Relaxed structures: BaPbZr2O6

In BaPbZr2O6, one Ba atom in 4 was replaced by Sr or Lu. All runs used one cell of 40 atoms, in which the atoms and the lattice relaxed.

Sr substituting for Ba in BaPbZr2O6 (Pmm2), 1 in 4, relaxed in PBE (VASP):
{"group": "Fmm2", "cell": {"a": 16.813, "b": 16.815, "c": 8.516}, "sites": [["Ba", "4a", 0, 0, 0.026], ["Ba", "8d", 0.2494, 0, 0.5257], ["O", "8c", 0, 0.1268, 0.7514], ["O", "8c", 0, 0.1297, 0.2498], ["O", "8d", 0.122, 0, 0.7608], ["O", "8d", 0.1238, 0, 0.2626], ["O", "16e", 0.1221, 0.1184, 0.5134], ["O", "16e", 0.1251, 0.1199, 0.0129], ["O", "16e", 0.1256, 0.2499, 0.7416], ["O", "16e", 0.2498, 0.1267, 0.2528], ["Pb", "8b", 0.25, 0.25, 0.0753], ["Pb", "8c", 0, 0.2485, 0.5718], ["Sr", "4a", 0, 0, 0.545], ["Zr", "16e", 0.1239, 0.1244, 0.2767], ["Zr", "16e", 0.125, 0.125, 0.7763]]}

Lu substituting for Ba in BaPbZr2O6 (Pmm2), 1 in 4, spin-polarized, relaxed in PBE (VASP):
40
Lattice="-0.0777 0 -8.4091 -0.0388 -8.4582 -4.2045 -8.4898 0 -4.2785" pbc="T T T"
O -6.227 -8.455 -14.87
Pb -8.554 -4.138 -13.22
Ba -4.379 -8.455 -12.814
O -6.318 -6.296 -12.78
Zr -6.457 -6.346 -10.762
O -6.403 -8.455 -10.681
Zr -2.252 -6.274 -10.745
Zr -6.53 -2.039 -10.715
O -4.302 -6.313 -10.561
O -8.512 -6.201 -10.571
O -4.275 -2.094 -10.618
O -2.353 -8.455 -10.498
O -6.359 -4.197 -10.53
O -2.179 -4.222 -10.501
O -0.108 -6.873 -10.448
Pb -8.515 -4.315 -9.015
Pb -4.522 -4.121 -9.008
Lu -0.836 -8.455 -8.921
Ba -4.419 -8.455 -8.623
O -2.036 -6.526 -8.575
O -6.443 -6.371 -8.554
O -6.279 -2.157 -8.575
O -2.171 -1.915 -8.558
O -1.882 -8.455 -6.671
Zr -6.418 -2.106 -6.557
Zr -6.491 -6.413 -6.51
Zr -2.175 -6.327 -6.532
Zr -2.214 -2.178 -6.541
O -4.236 -6.359 -6.414
O -8.473 -2.252 -6.366
O -4.264 -2.14 -6.357
O -6.32 -4.255 -6.326
O -2.14 -4.23 -6.297
O -0.07 -1.58 -6.243
Pb -4.483 -4.331 -4.804
Ba -0.073 -8.455 -4.435
O -2.132 -6.537 -4.354
O -1.998 -1.926 -4.37
O -6.404 -2.082 -4.349
Zr -2.136 -2.126 -2.327
